Relaxed structures: In4PSb2As

In In4PSb2As, every In atom was replaced by Al or Ga. Each began in the structure of In4PSb2As, and the atoms and the lattice relaxed within its symmetry.

Al4PSb2As (Pm), relaxed in PBEsol (VASP):
{"group": "Pm", "cell": {"a": 5.837, "b": 4.147, "c": 8.327, "beta": 90.02}, "sites": [["Al", "1a", 0.0132, 0, 0.7302], ["Al", "1a", 0.9762, 0, 0.2734], ["Al", "1b", 0.4765, 0.5, 0.9835], ["Al", "1b", 0.5301, 0.5, 0.5131], ["As", "1b", 0.2496, 0.5, 0.735], ["P", "1a", 0.7493, 0, 0.5109], ["Sb", "1a", 0.7528, 0, 0.9936], ["Sb", "1b", 0.2523, 0.5, 0.2604]]}

Ga4PSb2As (Pm), relaxed in PBEsol (VASP):
{"group": "Pm", "cell": {"a": 5.791, "b": 4.126, "c": 8.267, "beta": 90.04}, "sites": [["As", "1b", 0.2507, 0.5, 0.7362], ["Ga", "1a", 0.0118, 0, 0.7314], ["Ga", "1a", 0.9778, 0, 0.2725], ["Ga", "1b", 0.4779, 0.5, 0.9848], ["Ga", "1b", 0.5292, 0.5, 0.5115], ["P", "1a", 0.7509, 0, 0.5097], ["Sb", "1a", 0.751, 0, 0.9946], ["Sb", "1b", 0.2507, 0.5, 0.2593]]}

Ga4PSb2As (Pm), held on the lattice of In4PSb2As, relaxed in PBEsol (VASP):
{"group": "Pm", "cell": {"a": 6.225, "b": 4.418, "c": 8.872, "beta": 90.03}, "sites": [["As", "1b", 0.2532, 0.5, 0.739], ["Ga", "1a", 0.0091, 0, 0.7302], ["Ga", "1a", 0.9807, 0, 0.2731], ["Ga", "1b", 0.4811, 0.5, 0.9852], ["Ga", "1b", 0.5244, 0.5, 0.5116], ["P", "1a", 0.7557, 0, 0.5074], ["Sb", "1a", 0.7476, 0, 0.9952], ["Sb", "1b", 0.2482, 0.5, 0.2582]]}
